Relaxed structures: AlB2As3

In AlB2As3, every Al atom was replaced by Ga or In. Each began in the structure of AlB2As3, and the atoms and the lattice relaxed within its symmetry.

GaB2As3 (P63mc), relaxed in r2SCAN (VASP):
{"group": "P6_3mc", "cell": {"a": 3.564, "c": 18.012}, "sites": [["As", "2b", "1/3", "2/3", 0.1241], ["As", "2b", "1/3", "2/3", 0.4702], ["As", "2b", "1/3", "2/3", 0.7767], ["B", "2b", "1/3", "2/3", 0.0074], ["B", "2b", "1/3", "2/3", 0.6613], ["Ga", "2b", "1/3", "2/3", 0.3354]]}

GaB2As3 (P63mc), relaxed in PBEsol (Quantum ESPRESSO):
{"group": "P6_3mc", "cell": {"a": 3.548, "c": 18.01}, "sites": [["As", "2b", "1/3", "2/3", 0.1239], ["As", "2b", "1/3", "2/3", 0.471], ["As", "2b", "1/3", "2/3", 0.7758], ["B", "2b", "1/3", "2/3", 0.0075], ["B", "2b", "1/3", "2/3", 0.6606], ["Ga", "2b", "1/3", "2/3", 0.3362]]}

InB2As3 (P63mc), unstable to distortion according to a learned potential, relaxed in r2SCAN (VASP):
{"group": "P6_3mc", "cell": {"a": 3.276, "c": 23.704}, "sites": [["As", "2b", "1/3", "2/3", 0.1118], ["As", "2b", "1/3", "2/3", 0.4919], ["As", "2b", "1/3", "2/3", 0.7297], ["B", "2b", "1/3", "2/3", 0.0242], ["B", "2b", "1/3", "2/3", 0.644], ["In", "2b", "1/3", "2/3", 0.3734]]}

InB2As3 (P63mc), unstable to distortion according to a learned potential, relaxed in PBEsol (Quantum ESPRESSO):
{"group": "P6_3mc", "cell": {"a": 3.271, "c": 22.845}, "sites": [["As", "2b", "1/3", "2/3", 0.1138], ["As", "2b", "1/3", "2/3", 0.4895], ["As", "2b", "1/3", "2/3", 0.7362], ["B", "2b", "1/3", "2/3", 0.0227], ["B", "2b", "1/3", "2/3", 0.6467], ["In", "2b", "1/3", "2/3", 0.3661]]}

GaB2As3 (P63mc), held on the lattice of AlB2As3, relaxed in r2SCAN (VASP):
{"group": "P6_3mc", "cell": {"a": 3.562, "c": 18.137}, "sites": [["As", "2b", "1/3", "2/3", 0.124], ["As", "2b", "1/3", "2/3", 0.4702], ["As", "2b", "1/3", "2/3", 0.7765], ["B", "2b", "1/3", "2/3", 0.0076], ["B", "2b", "1/3", "2/3", 0.6614], ["Ga", "2b", "1/3", "2/3", 0.3354]]}

GaB2As3 (P63mc), held on the lattice of AlB2As3, relaxed in PBEsol (Quantum ESPRESSO):
{"group": "P6_3mc", "cell": {"a": 3.543, "c": 18.16}, "sites": [["As", "2b", "1/3", "2/3", 0.1238], ["As", "2b", "1/3", "2/3", 0.471], ["As", "2b", "1/3", "2/3", 0.7755], ["B", "2b", "1/3", "2/3", 0.0077], ["B", "2b", "1/3", "2/3", 0.6606], ["Ga", "2b", "1/3", "2/3", 0.3364]]}
